Relaxed structures from a DFT study of Mg on Hf's site in HfSiO4 (I41/amd)

They can include metastable forms and reference structures, such as a clean host or a free molecule. Learned potentials proposed many of the starting structures, and made any amorphous part.

A periodic cell (Hf15MgO64Si16, charge -1, net moment 1 μB), relaxed in DD-RSH-CAM:
96
Lattice="6.5812 -6.5812 5.9708 6.5812 6.5812 5.9708 -6.5812 -6.5812 5.9708" pbc="T T T"
O -1.219 -1.645 2.673
O 1.208 -1.645 2.666
Si -0.002 -1.645 3.733
Hf 3.287 1.635 3.739
O 3.284 -2.846 4.142
O 3.284 -0.444 4.141
O -0.017 -2.851 4.807
O -0.017 -0.439 4.807
Hf -0.004 -4.946 5.219
Si 3.281 -1.645 5.232
O -4.487 -4.931 5.632
O -2.084 -4.933 5.649
O 2.081 -4.93 5.644
O 4.481 -4.932 5.636
O 2.082 1.639 5.644
O 4.481 1.642 5.636
O 2.047 -1.645 6.274
O 4.435 -1.645 6.327
Si -3.294 -4.924 6.715
Si 3.288 -4.933 6.718
Hf 0.021 -1.645 6.735
Si 3.288 1.642 6.718
Hf 6.593 4.936 6.718
Mg 6.381 -1.645 6.767
O -0.001 -6.134 7.139
O -0.005 -3.728 7.131
O 6.585 -3.741 7.107
O 6.585 0.451 7.108
O 6.58 -6.156 7.16
O 6.58 2.866 7.16
O -3.292 -6.122 7.797
O 3.291 -6.142 7.786
O -3.325 -3.693 7.763
O 3.281 -3.736 7.798
O 3.281 0.446 7.798
O 3.291 2.852 7.786
Hf -3.279 -8.226 8.209
Hf 3.282 -8.226 8.182
Si -0.004 -4.928 8.215
Si 6.581 -4.912 8.195
Hf 3.344 -1.645 8.197
Si 6.581 1.622 8.195
O -1.203 -8.226 8.602
O 1.216 -8.227 8.604
O -1.191 -1.645 8.649
O 1.218 -1.645 8.627
O 5.343 -1.645 8.719
O 7.874 -1.645 8.73
O -1.227 -4.905 9.265
O 1.212 -4.914 9.271
O 5.376 -4.92 9.287
O 7.785 -4.926 9.289
O 5.376 1.63 9.287
O 7.785 1.637 9.289
Si 0.004 -8.226 9.701
Hf 3.285 -4.907 9.698
Si 0.025 -1.645 9.72
Si 6.604 -1.645 9.699
Hf 3.285 1.617 9.697
Hf 9.868 1.657 9.709
O 3.307 -9.445 10.125
O 3.307 -7.008 10.125
O 3.279 -2.856 10.136
O 9.915 -2.856 10.143
O 3.279 -0.434 10.136
O 9.915 -0.434 10.142
O 0.001 -9.486 10.672
O 0.002 -6.967 10.671
O 0.015 -2.853 10.793
O 6.593 -2.848 10.801
O 0.015 -0.437 10.792
O 6.594 -0.442 10.8
Si 3.394 -8.226 11.137
Hf -0.004 -11.457 11.219
Hf -0.004 -4.996 11.219
Hf 6.577 -4.925 11.19
Si 3.292 -1.645 11.197
Si 9.892 -1.645 11.207
O 2.095 -4.941 11.603
O 4.497 -4.939 11.62
O 2.036 -8.226 12.18
O 4.484 -8.226 12.291
O 2.098 -1.645 12.286
O 4.496 -1.645 12.269
O 8.682 -1.645 12.266
O 11.082 -1.645 12.288
Si 3.287 -4.947 12.686
Hf 6.581 -1.645 12.688
O 6.576 -6.144 13.102
O 6.58 -3.737 13.11
O 3.256 -6.178 13.734
O 3.289 -3.749 13.767
Si 6.577 -4.943 14.186
Hf 3.291 -8.226 14.27
O 5.354 -4.965 15.236
O 7.793 -4.956 15.242
